Relaxed structures: Nb2Pd

In Nb2Pd, every Pd atom was replaced by Ni or Rh. Each began in the structure of Nb2Pd, and the atoms and the lattice relaxed within its symmetry.

Nb2Pd (Fmmm), relaxed in r2SCAN (our DFT code):
{"group": "Fmmm", "cell": {"a": 3.59, "b": 4.298, "c": 13.05}, "sites": [["Nb", "8i", 0, 0, 0.3372], ["Pd", "4a", 0, 0, 0]]}

Nb2Pd (Fmmm), relaxed in PBEsol (our DFT code):
{"group": "Fmmm", "cell": {"a": 3.576, "b": 4.252, "c": 12.935}, "sites": [["Nb", "8i", 0, 0, 0.3376], ["Pd", "4a", 0, 0, 0]]}

Nb2Pd (Fmmm), relaxed in rVV10 (VASP):
{"group": "Fmmm", "cell": {"a": 3.631, "b": 4.361, "c": 13.177}, "sites": [["Nb", "8i", 0, 0, 0.3367], ["Pd", "4a", 0, 0, 0]]}

Nb2Pd (Fmmm), relaxed in TM (VASP):
{"group": "Fmmm", "cell": {"a": 3.589, "b": 4.276, "c": 12.978}, "sites": [["Nb", "8i", 0, 0, 0.3374], ["Pd", "4a", 0, 0, 0]]}

Nb2Pd (Fmmm), relaxed in HSE06 (our DFT code):
{"group": "Fmmm", "cell": {"a": 3.597, "b": 4.255, "c": 13.024}, "sites": [["Nb", "8i", 0, 0, 0.3371], ["Pd", "4a", 0, 0, 0]]}

Nb2Pd (Fmmm), relaxed in HISS (our DFT code):
{"group": "Fmmm", "cell": {"a": 3.595, "b": 4.249, "c": 13.018}, "sites": [["Nb", "8i", 0, 0, 0.337], ["Pd", "4a", 0, 0, 0]]}

Nb2Pd (Fmmm), relaxed in rev-vdW-DF2 (CP2K):
{"group": "Fmmm", "cell": {"a": 3.603, "b": 4.308, "c": 13.086}, "sites": [["Nb", "8i", 0, 0, 0.3373], ["Pd", "4a", 0, 0, 0]]}

Nb2Ni (Fmmm), relaxed in rVV10 (VASP):
{"group": "Fmmm", "cell": {"a": 3.596, "b": 4.263, "c": 12.471}, "sites": [["Nb", "8i", 0, 0, 0.3448], ["Ni", "4a", 0, 0, 0]]}

Nb2Ni (Fmmm), relaxed in TM (VASP):
{"group": "Fmmm", "cell": {"a": 3.559, "b": 4.173, "c": 12.305}, "sites": [["Nb", "8i", 0, 0, 0.3456], ["Ni", "4a", 0, 0, 0]]}

Nb2Ni (Fmmm), relaxed in HSE06 (our DFT code):
{"group": "Fmmm", "cell": {"a": 3.536, "b": 4.173, "c": 12.385}, "sites": [["Nb", "8i", 0, 0, 0.3447], ["Ni", "4a", 0, 0, 0]]}

Nb2Ni (Fmmm), relaxed in HISS (our DFT code):
{"group": "Fmmm", "cell": {"a": 3.539, "b": 4.163, "c": 12.345}, "sites": [["Nb", "8i", 0, 0, 0.3447], ["Ni", "4a", 0, 0, 0]]}

Nb2Rh (Fmmm), relaxed in PBEsol (our DFT code):
{"group": "Fmmm", "cell": {"a": 3.516, "b": 4.363, "c": 12.645}, "sites": [["Nb", "8i", 0, 0, 0.3412], ["Rh", "4a", 0, 0, 0]]}

Nb2Rh (Fmmm), relaxed in rVV10 (VASP):
{"group": "Fmmm", "cell": {"a": 3.546, "b": 4.48, "c": 12.912}, "sites": [["Nb", "8i", 0, 0, 0.3399], ["Rh", "4a", 0, 0, 0]]}

Nb2Rh (Fmmm), relaxed in TM (VASP):
{"group": "Fmmm", "cell": {"a": 3.535, "b": 4.382, "c": 12.699}, "sites": [["Nb", "8i", 0, 0, 0.341], ["Rh", "4a", 0, 0, 0]]}

Nb2Rh (Fmmm), relaxed in HSE06 (our DFT code):
{"group": "Fmmm", "cell": {"a": 3.526, "b": 4.387, "c": 12.66}, "sites": [["Nb", "8i", 0, 0, 0.3415], ["Rh", "4a", 0, 0, 0]]}

Nb2Rh (Fmmm), relaxed in HISS (our DFT code):
{"group": "Fmmm", "cell": {"a": 3.606, "b": 4.337, "c": 12.499}, "sites": [["Nb", "8i", 0, 0, 0.3427], ["Rh", "4a", 0, 0, 0]]}

Nb2Rh (Fmmm), relaxed in rev-vdW-DF2 (CP2K):
{"group": "Fmmm", "cell": {"a": 3.532, "b": 4.424, "c": 12.815}, "sites": [["Nb", "8i", 0, 0, 0.3407], ["Rh", "4a", 0, 0, 0]]}

Nb2Ni (Fmmm), held on the lattice of Nb2Pd, relaxed in r2SCAN (our DFT code):
{"group": "Fmmm", "cell": {"a": 3.59, "b": 4.299, "c": 13.049}, "sites": [["Nb", "8i", 0, 0, 0.3459], ["Ni", "4a", 0, 0, 0]]}

Nb2Ni (Fmmm), held on the lattice of Nb2Pd, relaxed in PBEsol (our DFT code):
{"group": "Fmmm", "cell": {"a": 3.576, "b": 4.252, "c": 12.935}, "sites": [["Nb", "8i", 0, 0, 0.3458], ["Ni", "4a", 0, 0, 0]]}

Nb2Ni (Fmmm), held on the lattice of Nb2Pd, relaxed in rVV10 (VASP):
{"group": "Fmmm", "cell": {"a": 3.631, "b": 4.361, "c": 13.177}, "sites": [["Nb", "8i", 0, 0, 0.3442], ["Ni", "4a", 0, 0, 0]]}

Nb2Ni (Fmmm), held on the lattice of Nb2Pd, relaxed in TM (VASP):
{"group": "Fmmm", "cell": {"a": 3.588, "b": 4.277, "c": 12.98}, "sites": [["Nb", "8i", 0, 0, 0.3456], ["Ni", "4a", 0, 0, 0]]}

Nb2Ni (Fmmm), held on the lattice of Nb2Pd, relaxed in HSE06 (our DFT code):
{"group": "Fmmm", "cell": {"a": 3.597, "b": 4.255, "c": 13.024}, "sites": [["Nb", "8i", 0, 0, 0.3437], ["Ni", "4a", 0, 0, 0]]}

Nb2Ni (Fmmm), held on the lattice of Nb2Pd, relaxed in HISS (our DFT code):
{"group": "Fmmm", "cell": {"a": 3.595, "b": 4.249, "c": 13.018}, "sites": [["Nb", "8i", 0, 0, 0.3435], ["Ni", "4a", 0, 0, 0]]}
